Relaxed structures: HfPt4Se9Te

In HfPt4Se9Te, every Pt atom was replaced by Mo or Sn. Each began in the structure of HfPt4Se9Te, and the atoms and the lattice relaxed within its symmetry.

HfPt4Se9Te (P3m1), relaxed in r2SCAN+rVV10 (our DFT code) (doubtful: two programs disagree under rVV10):
{"group": "P3m1", "cell": {"a": 3.747, "c": 27.659}, "sites": [["Hf", "1a", 0, 0, 0.5921], ["Pt", "1a", 0, 0, 0.007], ["Pt", "1a", 0, 0, 0.1948], ["Pt", "1a", 0, 0, 0.3832], ["Pt", "1a", 0, 0, 0.8186], ["Se", "1b", "1/3", "2/3", 0.0536], ["Se", "1b", "1/3", "2/3", 0.2414], ["Se", "1b", "1/3", "2/3", 0.4301], ["Se", "1b", "1/3", "2/3", 0.865], ["Se", "1c", "2/3", "1/3", 0.1482], ["Se", "1c", "2/3", "1/3", 0.3369], ["Se", "1c", "2/3", "1/3", 0.537], ["Se", "1c", "2/3", "1/3", 0.7718], ["Se", "1c", "2/3", "1/3", 0.9603], ["Te", "1b", "1/3", "2/3", 0.66]]}

HfPt4Se9Te (P3m1), relaxed in BEEF-vdW (VASP):
{"group": "P3m1", "cell": {"a": 3.793, "c": 29.984}, "sites": [["Hf", "1a", 0, 0, 0.5935], ["Pt", "1a", 0, 0, 0.0066], ["Pt", "1a", 0, 0, 0.1946], ["Pt", "1a", 0, 0, 0.383], ["Pt", "1a", 0, 0, 0.8181], ["Se", "1b", "1/3", "2/3", 0.0505], ["Se", "1b", "1/3", "2/3", 0.2384], ["Se", "1b", "1/3", "2/3", 0.4269], ["Se", "1b", "1/3", "2/3", 0.8619], ["Se", "1c", "2/3", "1/3", 0.1507], ["Se", "1c", "2/3", "1/3", 0.3393], ["Se", "1c", "2/3", "1/3", 0.5427], ["Se", "1c", "2/3", "1/3", 0.7742], ["Se", "1c", "2/3", "1/3", 0.9628], ["Te", "1b", "1/3", "2/3", 0.6568]]}

HfPt4Se9Te (P3m1), relaxed in LDA (VASP) (doubtful: it relaxed to a cell whose proportions differ from the given one's by over 8%):
{"group": "P3m1", "cell": {"a": 3.743, "c": 25.495}, "sites": [["Hf", "1a", 0, 0, 0.5939], ["Pt", "1a", 0, 0, 0.0068], ["Pt", "1a", 0, 0, 0.1938], ["Pt", "1a", 0, 0, 0.3809], ["Pt", "1a", 0, 0, 0.8198], ["Se", "1b", "1/3", "2/3", 0.0565], ["Se", "1b", "1/3", "2/3", 0.2435], ["Se", "1b", "1/3", "2/3", 0.4308], ["Se", "1b", "1/3", "2/3", 0.8693], ["Se", "1c", "2/3", "1/3", 0.1441], ["Se", "1c", "2/3", "1/3", 0.3317], ["Se", "1c", "2/3", "1/3", 0.5348], ["Se", "1c", "2/3", "1/3", 0.77], ["Se", "1c", "2/3", "1/3", 0.9572], ["Te", "1b", "1/3", "2/3", 0.6667]]}

HfPt4Se9Te (P3m1), relaxed in optB88-vdW (CP2K):
{"group": "P3m1", "cell": {"a": 3.803, "c": 27.855}, "sites": [["Hf", "1a", 0, 0, 0.5905], ["Pt", "1a", 0, 0, 0.0077], ["Pt", "1a", 0, 0, 0.1952], ["Pt", "1a", 0, 0, 0.3836], ["Pt", "1a", 0, 0, 0.8186], ["Se", "1b", "1/3", "2/3", 0.055], ["Se", "1b", "1/3", "2/3", 0.2426], ["Se", "1b", "1/3", "2/3", 0.4311], ["Se", "1b", "1/3", "2/3", 0.8658], ["Se", "1c", "2/3", "1/3", 0.1479], ["Se", "1c", "2/3", "1/3", 0.3365], ["Se", "1c", "2/3", "1/3", 0.536], ["Se", "1c", "2/3", "1/3", 0.7711], ["Se", "1c", "2/3", "1/3", 0.9603], ["Te", "1b", "1/3", "2/3", 0.658]]}

HfMo4Se9Te (P3m1), unstable to distortion according to a learned potential, relaxed in rVV10 (our DFT code) (doubtful: two programs disagree under rVV10):
{"group": "P3m1", "cell": {"a": 3.478, "c": 32.003}, "sites": [["Hf", "1a", 0, 0, 0.591], ["Mo", "1a", 0, 0, 0.0038], ["Mo", "1a", 0, 0, 0.1987], ["Mo", "1a", 0, 0, 0.3938], ["Mo", "1a", 0, 0, 0.8087], ["Se", "1b", "1/3", "2/3", 0.0554], ["Se", "1b", "1/3", "2/3", 0.2504], ["Se", "1b", "1/3", "2/3", 0.4454], ["Se", "1b", "1/3", "2/3", 0.8603], ["Se", "1c", "2/3", "1/3", 0.1471], ["Se", "1c", "2/3", "1/3", 0.3422], ["Se", "1c", "2/3", "1/3", 0.5379], ["Se", "1c", "2/3", "1/3", 0.757], ["Se", "1c", "2/3", "1/3", 0.9521], ["Te", "1b", "1/3", "2/3", 0.6561]]}

HfMo4Se9Te (P3m1), unstable to distortion according to a learned potential, relaxed in BEEF-vdW (VASP):
{"group": "P3m1", "cell": {"a": 3.436, "c": 33.546}, "sites": [["Hf", "1a", 0, 0, 0.5907], ["Mo", "1a", 0, 0, 0.0037], ["Mo", "1a", 0, 0, 0.199], ["Mo", "1a", 0, 0, 0.3948], ["Mo", "1a", 0, 0, 0.8079], ["Se", "1b", "1/3", "2/3", 0.0531], ["Se", "1b", "1/3", "2/3", 0.2485], ["Se", "1b", "1/3", "2/3", 0.4442], ["Se", "1b", "1/3", "2/3", 0.8573], ["Se", "1c", "2/3", "1/3", 0.1496], ["Se", "1c", "2/3", "1/3", 0.3454], ["Se", "1c", "2/3", "1/3", 0.5401], ["Se", "1c", "2/3", "1/3", 0.7584], ["Se", "1c", "2/3", "1/3", 0.9543], ["Te", "1b", "1/3", "2/3", 0.6529]]}

HfMo4Se9Te (P3m1), unstable to distortion according to a learned potential, relaxed in LDA (VASP):
{"group": "P3m1", "cell": {"a": 3.334, "c": 31.214}, "sites": [["Hf", "1a", 0, 0, 0.589], ["Mo", "1a", 0, 0, 0.0044], ["Mo", "1a", 0, 0, 0.1991], ["Mo", "1a", 0, 0, 0.3942], ["Mo", "1a", 0, 0, 0.8092], ["Se", "1b", "1/3", "2/3", 0.0573], ["Se", "1b", "1/3", "2/3", 0.252], ["Se", "1b", "1/3", "2/3", 0.447], ["Se", "1b", "1/3", "2/3", 0.862], ["Se", "1c", "2/3", "1/3", 0.1462], ["Se", "1c", "2/3", "1/3", 0.3414], ["Se", "1c", "2/3", "1/3", 0.5345], ["Se", "1c", "2/3", "1/3", 0.7563], ["Se", "1c", "2/3", "1/3", 0.9515], ["Te", "1b", "1/3", "2/3", 0.6559]]}

HfMo4Se9Te (P3m1), unstable to distortion according to a learned potential, relaxed in optB88-vdW (CP2K):
{"group": "P3m1", "cell": {"a": 3.484, "c": 32.072}, "sites": [["Hf", "1a", 0, 0, 0.5909], ["Mo", "1a", 0, 0, 0.0039], ["Mo", "1a", 0, 0, 0.1988], ["Mo", "1a", 0, 0, 0.3939], ["Mo", "1a", 0, 0, 0.8085], ["Se", "1b", "1/3", "2/3", 0.0548], ["Se", "1b", "1/3", "2/3", 0.2498], ["Se", "1b", "1/3", "2/3", 0.4448], ["Se", "1b", "1/3", "2/3", 0.8594], ["Se", "1c", "2/3", "1/3", 0.1479], ["Se", "1c", "2/3", "1/3", 0.343], ["Se", "1c", "2/3", "1/3", 0.5392], ["Se", "1c", "2/3", "1/3", 0.7576], ["Se", "1c", "2/3", "1/3", 0.953], ["Te", "1b", "1/3", "2/3", 0.6546]]}

HfSn4Se9Te (P3m1), relaxed in rVV10 (our DFT code):
{"group": "P3m1", "cell": {"a": 3.923, "c": 30.816}, "sites": [["Hf", "1a", 0, 0, 0.593], ["Se", "1b", "1/3", "2/3", 0.0547], ["Se", "1b", "1/3", "2/3", 0.2517], ["Se", "1b", "1/3", "2/3", 0.448], ["Se", "1b", "1/3", "2/3", 0.8579], ["Se", "1c", "2/3", "1/3", 0.1469], ["Se", "1c", "2/3", "1/3", 0.3434], ["Se", "1c", "2/3", "1/3", 0.5451], ["Se", "1c", "2/3", "1/3", 0.7531], ["Se", "1c", "2/3", "1/3", 0.9499], ["Sn", "1a", 0, 0, 0.0023], ["Sn", "1a", 0, 0, 0.1992], ["Sn", "1a", 0, 0, 0.3957], ["Sn", "1a", 0, 0, 0.8056], ["Te", "1b", "1/3", "2/3", 0.6535]]}

HfSn4Se9Te (P3m1), relaxed in BEEF-vdW (VASP):
{"group": "P3m1", "cell": {"a": 3.899, "c": 33.933}, "sites": [["Hf", "1a", 0, 0, 0.5941], ["Se", "1b", "1/3", "2/3", 0.048], ["Se", "1b", "1/3", "2/3", 0.2473], ["Se", "1b", "1/3", "2/3", 0.4467], ["Se", "1b", "1/3", "2/3", 0.849], ["Se", "1c", "2/3", "1/3", 0.1528], ["Se", "1c", "2/3", "1/3", 0.3522], ["Se", "1c", "2/3", "1/3", 0.5508], ["Se", "1c", "2/3", "1/3", 0.7545], ["Se", "1c", "2/3", "1/3", 0.9536], ["Sn", "1a", 0, 0, 0.0008], ["Sn", "1a", 0, 0, 0.2], ["Sn", "1a", 0, 0, 0.3994], ["Sn", "1a", 0, 0, 0.8019], ["Te", "1b", "1/3", "2/3", 0.6489]]}

HfSn4Se9Te (P3m1), relaxed in LDA (VASP):
{"group": "P3m1", "cell": {"a": 3.794, "c": 29.986}, "sites": [["Hf", "1a", 0, 0, 0.5932], ["Se", "1b", "1/3", "2/3", 0.0549], ["Se", "1b", "1/3", "2/3", 0.2523], ["Se", "1b", "1/3", "2/3", 0.4493], ["Se", "1b", "1/3", "2/3", 0.8575], ["Se", "1c", "2/3", "1/3", 0.1465], ["Se", "1c", "2/3", "1/3", 0.3436], ["Se", "1c", "2/3", "1/3", 0.5446], ["Se", "1c", "2/3", "1/3", 0.7515], ["Se", "1c", "2/3", "1/3", 0.9491], ["Sn", "1a", 0, 0, 0.002], ["Sn", "1a", 0, 0, 0.1994], ["Sn", "1a", 0, 0, 0.3965], ["Sn", "1a", 0, 0, 0.8046], ["Te", "1b", "1/3", "2/3", 0.6549]]}

HfSn4Se9Te (P3m1), relaxed in optB88-vdW (CP2K):
{"group": "P3m1", "cell": {"a": 3.92, "c": 31.16}, "sites": [["Hf", "1a", 0, 0, 0.5929], ["Se", "1b", "1/3", "2/3", 0.0537], ["Se", "1b", "1/3", "2/3", 0.2511], ["Se", "1b", "1/3", "2/3", 0.4481], ["Se", "1b", "1/3", "2/3", 0.8567], ["Se", "1c", "2/3", "1/3", 0.1477], ["Se", "1c", "2/3", "1/3", 0.3448], ["Se", "1c", "2/3", "1/3", 0.5462], ["Se", "1c", "2/3", "1/3", 0.7533], ["Se", "1c", "2/3", "1/3", 0.9503], ["Sn", "1a", 0, 0, 0.002], ["Sn", "1a", 0, 0, 0.1994], ["Sn", "1a", 0, 0, 0.3964], ["Sn", "1a", 0, 0, 0.8052], ["Te", "1b", "1/3", "2/3", 0.6521]]}

HfSn4Se9Te (P3m1), held on the lattice of HfPt4Se9Te, relaxed in r2SCAN+rVV10 (our DFT code) (doubtful: two programs disagree under rVV10):
{"group": "P3m1", "cell": {"a": 3.746, "c": 27.668}, "sites": [["Hf", "1a", 0, 0, 0.593], ["Se", "1b", "1/3", "2/3", 0.0583], ["Se", "1b", "1/3", "2/3", 0.2553], ["Se", "1b", "1/3", "2/3", 0.4517], ["Se", "1b", "1/3", "2/3", 0.8614], ["Se", "1c", "2/3", "1/3", 0.1433], ["Se", "1c", "2/3", "1/3", 0.3399], ["Se", "1c", "2/3", "1/3", 0.5398], ["Se", "1c", "2/3", "1/3", 0.7493], ["Se", "1c", "2/3", "1/3", 0.9463], ["Sn", "1a", 0, 0, 0.0023], ["Sn", "1a", 0, 0, 0.1993], ["Sn", "1a", 0, 0, 0.396], ["Sn", "1a", 0, 0, 0.8054], ["Te", "1b", "1/3", "2/3", 0.6586]]}

HfSn4Se9Te (P3m1), held on the lattice of HfPt4Se9Te, relaxed in rVV10 (our DFT code) (doubtful: two programs disagree under rVV10):
{"group": "P3m1", "cell": {"a": 3.83, "c": 27.363}, "sites": [["Hf", "1a", 0, 0, 0.5929], ["Se", "1b", "1/3", "2/3", 0.0605], ["Se", "1b", "1/3", "2/3", 0.2568], ["Se", "1b", "1/3", "2/3", 0.452], ["Se", "1b", "1/3", "2/3", 0.8643], ["Se", "1c", "2/3", "1/3", 0.1412], ["Se", "1c", "2/3", "1/3", 0.337], ["Se", "1c", "2/3", "1/3", 0.5392], ["Se", "1c", "2/3", "1/3", 0.7488], ["Se", "1c", "2/3", "1/3", 0.9448], ["Sn", "1a", 0, 0, 0.0027], ["Sn", "1a", 0, 0, 0.199], ["Sn", "1a", 0, 0, 0.3949], ["Sn", "1a", 0, 0, 0.8066], ["Te", "1b", "1/3", "2/3", 0.6594]]}

HfSn4Se9Te (P3m1), held on the lattice of HfPt4Se9Te, relaxed in BEEF-vdW (VASP):
{"group": "P3m1", "cell": {"a": 3.794, "c": 29.981}, "sites": [["Hf", "1a", 0, 0, 0.5928], ["Se", "1b", "1/3", "2/3", 0.0557], ["Se", "1b", "1/3", "2/3", 0.2533], ["Se", "1b", "1/3", "2/3", 0.4506], ["Se", "1b", "1/3", "2/3", 0.8582], ["Se", "1c", "2/3", "1/3", 0.1459], ["Se", "1c", "2/3", "1/3", 0.3433], ["Se", "1c", "2/3", "1/3", 0.5428], ["Se", "1c", "2/3", "1/3", 0.7506], ["Se", "1c", "2/3", "1/3", 0.9483], ["Sn", "1a", 0, 0, 0.0021], ["Sn", "1a", 0, 0, 0.1996], ["Sn", "1a", 0, 0, 0.397], ["Sn", "1a", 0, 0, 0.8046], ["Te", "1b", "1/3", "2/3", 0.6553]]}

HfSn4Se9Te (P3m1), held on the lattice of HfPt4Se9Te, relaxed in LDA (VASP) (doubtful: it relaxed to a cell whose proportions differ from the given one's by over 8%):
{"group": "P3m1", "cell": {"a": 3.742, "c": 25.496}, "sites": [["Hf", "1a", 0, 0, 0.5927], ["Se", "1b", "1/3", "2/3", 0.0633], ["Se", "1b", "1/3", "2/3", 0.2589], ["Se", "1b", "1/3", "2/3", 0.4528], ["Se", "1b", "1/3", "2/3", 0.8677], ["Se", "1c", "2/3", "1/3", 0.1385], ["Se", "1c", "2/3", "1/3", 0.3335], ["Se", "1c", "2/3", "1/3", 0.5371], ["Se", "1c", "2/3", "1/3", 0.7478], ["Se", "1c", "2/3", "1/3", 0.9427], ["Sn", "1a", 0, 0, 0.0031], ["Sn", "1a", 0, 0, 0.1988], ["Sn", "1a", 0, 0, 0.3939], ["Sn", "1a", 0, 0, 0.8075], ["Te", "1b", "1/3", "2/3", 0.6616]]}

HfSn4Se9Te (P3m1), held on the lattice of HfPt4Se9Te, relaxed in optB88-vdW (CP2K):
{"group": "P3m1", "cell": {"a": 3.803, "c": 27.844}, "sites": [["Hf", "1a", 0, 0, 0.5928], ["Se", "1b", "1/3", "2/3", 0.0596], ["Se", "1b", "1/3", "2/3", 0.2562], ["Se", "1b", "1/3", "2/3", 0.4521], ["Se", "1b", "1/3", "2/3", 0.8632], ["Se", "1c", "2/3", "1/3", 0.1419], ["Se", "1c", "2/3", "1/3", 0.3383], ["Se", "1c", "2/3", "1/3", 0.5401], ["Se", "1c", "2/3", "1/3", 0.7491], ["Se", "1c", "2/3", "1/3", 0.9453], ["Sn", "1a", 0, 0, 0.0025], ["Sn", "1a", 0, 0, 0.1991], ["Sn", "1a", 0, 0, 0.3955], ["Sn", "1a", 0, 0, 0.8062], ["Te", "1b", "1/3", "2/3", 0.6581]]}
